Computed properties of ScSb3Ga4O12 (P2)

ScSb3Ga4O12 was derived from BiGaO3 (Pcca) by replacing Bi by Sc, then replacing 75% of the Sc by Sb in an ordered pattern.

Structure relaxed by HSE06 in our DFT code. Relaxed separately: r2SCAN (our DFT code) and the machine-learned potential MACE-MPA-0+D3(BJ).

Computing times, on virtual CPUs of a shared AMD EPYC server
Method | k-points | One run
HSE06 (our DFT code) | 3×3×2 | 78 s on 2 CPUs
r2SCAN (our DFT code) | 4×5×3 | 1.7 min on 1 CPU
mBJ (VASP) | 4×5×3 | not given
MACE-MPA-0+D3(BJ) | n/a | under 1 s on 1 CPU
One run is the wall time to compute the 20-atom cell from scratch, at fixed geometry with those k-points, plus any analysis of its bands, orbitals and charges, which differs between methods. Semilocal runs correct the energies, forces and stresses of HSE06 (our DFT code) for a coarse k-mesh, and a single run's time leaves them out.

Spin-orbit coupling is left out of the properties listed below, though the crystal holds Sb. The HSE06 k-mesh is coarse, which can put its gap about 0.05 eV off.

Property | HSE06 | r2SCAN | MACE-MPA-0+D3(BJ)
Band gap (eV) | 2.92 | 2.20 | n/a
Formation energy (eV/atom) | −1.840 | −1.965 | −2.029
Volume per atom (Å³) | 13.08 | 13.00 | 13.14
Harmonic-mean electron mass (m_e) | n/a | 0.643 | n/a

In HSE06 the gap is indirect.

At 0 K, HSE06 finds it unstable, with imaginary vibration at the zone centre (down to 108i cm⁻¹).

Monoclinic, P2 (No. 3), with a = 4.961 Å, b = 9.985 Å, c = 5.283 Å, β = 92.2°
O 2e (0.639, 0.247, 0.248), 2e (0.330, 0.737, 0.225), 2e (0.772, 0.951, 0.155), 2e (0.229, 0.041, 0.345), 2e (0.219, 0.563, 0.669), 2e (0.238, 0.457, 0.166)
Ga 1c (1/2, 0.360, 0), 1d (1/2, 0.642, 1/2), 1d (1/2, 0.148, 1/2), 1c (1/2, 0.849, 0)
Sb 1a (0, 0.100, 0), 1b (0, 0.898, 1/2), 1b (0, 0.412, 1/2)
Sc 1a (0, 0.597, 0)

Sc has 6 O at 2.01 to 2.43 Å; Ga has 4 O at 1.82 to 1.91 Å; Sb has 6 O at 2.02 to 2.74 Å.